Relaxed structures: WMoO6

Biaxial strain was applied to WMoO6 in the (001) plane. Positive strain is tensile. Indices refer to the conventional cell of the ordered crystal (Amm2). The atoms and the rest of the lattice relaxed, so that the only stress is the imposed one.

WMoO6 (Amm2), -2% biaxial strain in the (001) plane, relaxed in PBEsol:
{"group": "Amm2", "cell": {"a": 7.244, "b": 5.377, "c": 5.635}, "sites": [["Mo", "2a", 0, 0, 0.0818], ["O", "4c", 0.2485, 0, 0.9983], ["O", "4d", 0, 0.2487, 0.2765], ["O", "4e", 0.5, 0.2493, 0.7213], ["W", "2b", 0.5, 0, 0.926]]}

WMoO6 (Amm2), -1% biaxial strain in the (001) plane, relaxed in PBEsol:
{"group": "Amm2", "cell": {"a": 7.318, "b": 5.432, "c": 5.574}, "sites": [["Mo", "2a", 0, 0, 0.0774], ["O", "4c", 0.2487, 0, 0.9983], ["O", "4d", 0, 0.2472, 0.274], ["O", "4e", 0.5, 0.2481, 0.7238], ["W", "2b", 0.5, 0, 0.9304]]}

WMoO6 (Amm2), +1% biaxial strain in the (001) plane, relaxed in PBEsol:
{"group": "Amm2", "cell": {"a": 7.466, "b": 5.542, "c": 5.464}, "sites": [["Mo", "2a", 0, 0, 0.0691], ["O", "4c", 0.249, 0, 0.9984], ["O", "4d", 0, 0.2443, 0.2688], ["O", "4e", 0.5, 0.2459, 0.7289], ["W", "2b", 0.5, 0, 0.9388]]}

WMoO6 (Amm2), +2% biaxial strain in the (001) plane, relaxed in PBEsol:
{"group": "Amm2", "cell": {"a": 7.54, "b": 5.597, "c": 5.416}, "sites": [["Mo", "2a", 0, 0, 0.0653], ["O", "4c", 0.2492, 0, 0.9985], ["O", "4d", 0, 0.2428, 0.2662], ["O", "4e", 0.5, 0.2448, 0.7314], ["W", "2b", 0.5, 0, 0.9425]]}

WMoO6 (Amm2), +2% biaxial strain in the (001) plane, other dimensions held, relaxed in PBEsol:
{"group": "Amm2", "cell": {"a": 7.54, "b": 5.597, "c": 5.517}, "sites": [["Mo", "2a", 0, 0, 0.0667], ["O", "4c", 0.2493, 0, 0.9989], ["O", "4d", 0, 0.2421, 0.2643], ["O", "4e", 0.5, 0.2439, 0.7333], ["W", "2b", 0.5, 0, 0.9403]]}
